Relaxed structures: In2P2S2Te5Se

A uniaxial stress strained In2P2S2Te5Se along [010]. Positive strain is tensile. Indices refer to the conventional cell of the ordered crystal (P1). The atoms and the rest of the lattice relaxed, so that the only stress is the imposed one.

In2P2S2Te5Se (P1), -0.5% uniaxial strain along [010], relaxed in r2SCAN (doubtful: two programs disagree under PBEsol):
12
Lattice="0.8328 -3.8051 -5.386 6.7595 0.066 0.1005 0.1289 -6.9372 5.4014" pbc="T T T"
Te 1.634 -2.44 -3.12
Te 4.882 -3.641 -1.87
P 4.291 -8.854 -1.164
P 0.49 -3.564 -1.231
Te 1.191 -5.894 -0.862
In 0.046 -0.061 -0.037
In 3.757 -5.37 0.108
S 0.888 -2.426 0.427
S 4.61 -7.742 0.53
Te 4.454 -3.827 2.329
Se 1.328 -5.373 3.604
Te 4.349 -7.379 4.453

In2P2S2Te5Se (P1), -0.5% uniaxial strain along [010], relaxed in PBEsol (doubtful: two programs disagree under PBEsol):
12
Lattice="0.9182 -3.7511 -5.2937 6.6719 0.0114 0.0159 0.1163 -6.6444 5.1675" pbc="T T T"
Te 1.75 -2.356 -3.072
Te 4.804 -3.501 -2.003
P 4.346 -8.564 -1.253
P 0.526 -3.516 -1.245
Te 1.233 -5.894 -1.062
In 3.694 -5.183 0.039
In 0.075 -0.112 -0.027
S 4.605 -7.509 0.5
S 0.916 -2.448 0.47
Te 4.393 -3.523 2.17
Se 1.284 -5.098 3.382
Te 4.298 -7.216 4.111

In2P2S2Te5Se (P1), +0.5% uniaxial strain along [010], relaxed in r2SCAN (doubtful: two programs disagree under PBEsol):
12
Lattice="0.8707 -3.8066 -5.3882 6.827 0.0522 0.0754 0.1245 -6.8926 5.368" pbc="T T T"
Te 1.659 -2.433 -3.125
Te 4.962 -3.641 -1.898
P 4.357 -8.829 -1.199
P 0.507 -3.555 -1.24
Te 1.228 -5.884 -0.887
In 0.045 -0.061 -0.039
In 3.799 -5.353 0.075
S 0.899 -2.421 0.421
S 4.669 -7.718 0.496
Te 4.474 -3.797 2.293
Se 1.355 -5.349 3.57
Te 4.403 -7.349 4.405

In2P2S2Te5Se (P1), +0.5% uniaxial strain along [010], relaxed in PBEsol (doubtful: two programs disagree under PBEsol):
12
Lattice="0.9619 -3.7473 -5.3001 6.739 -0.0098 -0.0124 0.1166 -6.5934 5.1415" pbc="T T T"
Te 1.786 -2.347 -3.076
Te 4.885 -3.502 -2.032
P 4.423 -8.529 -1.287
P 0.548 -3.507 -1.258
Te 1.277 -5.886 -1.099
In 3.734 -5.162 0.007
In 0.08 -0.114 -0.022
S 4.672 -7.474 0.467
S 0.93 -2.449 0.463
Te 4.397 -3.48 2.134
Se 1.317 -5.076 3.355
Te 4.364 -7.182 4.068

In2P2S2Te5Se (P1), +1% uniaxial strain along [010], relaxed in r2SCAN (doubtful: two programs disagree under PBEsol):
12
Lattice="0.8886 -3.8066 -5.389 6.8607 0.0459 0.0635 0.1221 -6.8712 5.3526" pbc="T T T"
Te 1.669 -2.428 -3.127
Te 5.001 -3.641 -1.91
P 4.388 -8.816 -1.215
P 0.515 -3.551 -1.243
Te 1.246 -5.879 -0.9
In 0.044 -0.06 -0.04
In 3.82 -5.345 0.06
S 0.905 -2.418 0.419
S 4.698 -7.705 0.481
Te 4.482 -3.782 2.277
Se 1.369 -5.336 3.555
Te 4.429 -7.335 4.382

In2P2S2Te5Se (P1), +1% uniaxial strain along [010], relaxed in PBEsol (doubtful: two programs disagree under PBEsol):
12
Lattice="0.9832 -3.7452 -5.3027 6.7725 -0.0204 -0.0263 0.1169 -6.5683 5.1285" pbc="T T T"
Te 1.802 -2.342 -3.077
Te 4.926 -3.503 -2.046
P 4.461 -8.512 -1.303
P 0.559 -3.502 -1.265
Te 1.299 -5.881 -1.118
In 3.754 -5.151 -0.008
In 0.082 -0.115 -0.019
S 4.705 -7.457 0.451
S 0.936 -2.449 0.461
Te 4.398 -3.458 2.117
Se 1.334 -5.065 3.342
Te 4.398 -7.166 4.047

In2P2S2Te5Se (P1), +1% uniaxial strain along [010], other dimensions held, relaxed in r2SCAN (doubtful: two programs disagree under PBEsol):
12
Lattice="0.8614 -3.8042 -5.3868 6.8612 0.0601 0.0884 0.1272 -6.915 5.3864" pbc="T T T"
Te 1.655 -2.437 -3.12
Te 4.992 -3.645 -1.877
P 4.365 -8.842 -1.178
P 0.504 -3.559 -1.234
Te 1.233 -5.886 -0.875
In 0.043 -0.057 -0.04
In 3.809 -5.359 0.085
S 0.895 -2.42 0.423
S 4.676 -7.725 0.514
Te 4.483 -3.809 2.31
Se 1.374 -5.372 3.59
Te 4.434 -7.358 4.435

In2P2S2Te5Se (P1), +1% uniaxial strain along [010], other dimensions held, relaxed in PBEsol (doubtful: two programs disagree under PBEsol):
12
Lattice="0.95 -3.7489 -5.2976 6.7725 0.0005 0.0015 0.1177 -6.6174 5.1546" pbc="T T T"
Te 1.787 -2.358 -3.069
Te 4.912 -3.501 -2.012
P 4.426 -8.546 -1.268
P 0.544 -3.513 -1.254
Te 1.275 -5.891 -1.085
In 3.74 -5.169 0.014
In 0.08 -0.112 -0.025
S 4.674 -7.484 0.482
S 0.926 -2.45 0.464
Te 4.402 -3.492 2.148
Se 1.332 -5.096 3.372
Te 4.393 -7.193 4.093
